Relaxed structures: Mg4ZnO5

One point defect at a time was put into Mg4ZnO5: O vacancy (site 2 of 3); Mg vacancy (site 1 of 2); Zn vacancy. The perfect cell has 40 atoms. Its lattice was held, and the atoms relaxed.

A neutral O vacancy (site 2 of 3) in Mg4ZnO5 (R-3m), 40-atom cell, relaxed in PBE (VASP):
{"group": "R3m", "cell": {"a": 6.036, "c": 36.909}, "sites": [["Mg", "3a", 0, 0, 0.1999], ["Mg", "3a", 0, 0, 0.4006], ["Mg", "3a", 0, 0, 0.5995], ["Mg", "3a", 0, 0, 0.8001], ["Mg", "9b", 0.0018, 0.5009, 0.4001], ["Mg", "9b", 0.1667, 0.3333, 0.9329], ["Mg", "9b", 0.1668, 0.3335, 0.5334], ["Mg", "9b", 0.1676, 0.3351, 0.1338], ["O", "3a", 0, 0, 0.2983], ["O", "3a", 0, 0, 0.5001], ["O", "3a", 0, 0, 0.7013], ["O", "3a", 0, 0, 0.8998], ["O", "9b", 0, 0.5, 0.1004], ["O", "9b", 0.0001, 0.5, 0.2985], ["O", "9b", 0.0007, 0.5004, 0.5003], ["O", "9b", 0.1667, 0.3335, 0.233], ["O", "9b", 0.1669, 0.3339, 0.0346], ["Zn", "3a", 0, 0, 0], ["Zn", "9b", 0.0005, 0.5003, 0.9998]]}

A neutral Zn vacancy in Mg4ZnO5 (R-3m), 40-atom cell, spin-polarized, relaxed in PBE (VASP):
{"group": "R-3m", "cell": {"a": 6.036, "c": 36.909}, "sites": [["Mg", "6c", 0, 0, 0.2004], ["Mg", "6c", 0, 0, 0.4016], ["Mg", "18h", 0.0001, 0.5, 0.1999], ["Mg", "18h", 0.0047, 0.5023, 0.6009], ["O", "3b", 0, 0, 0.5], ["O", "6c", 0, 0, 0.0995], ["O", "6c", 0, 0, 0.2985], ["O", "9d", 0, 0.5, 0.5], ["O", "18h", 0.0012, 0.5006, 0.8995], ["O", "18h", 0.0181, 0.509, 0.2983], ["Zn", "9e", 0, 0.5, 0]]}
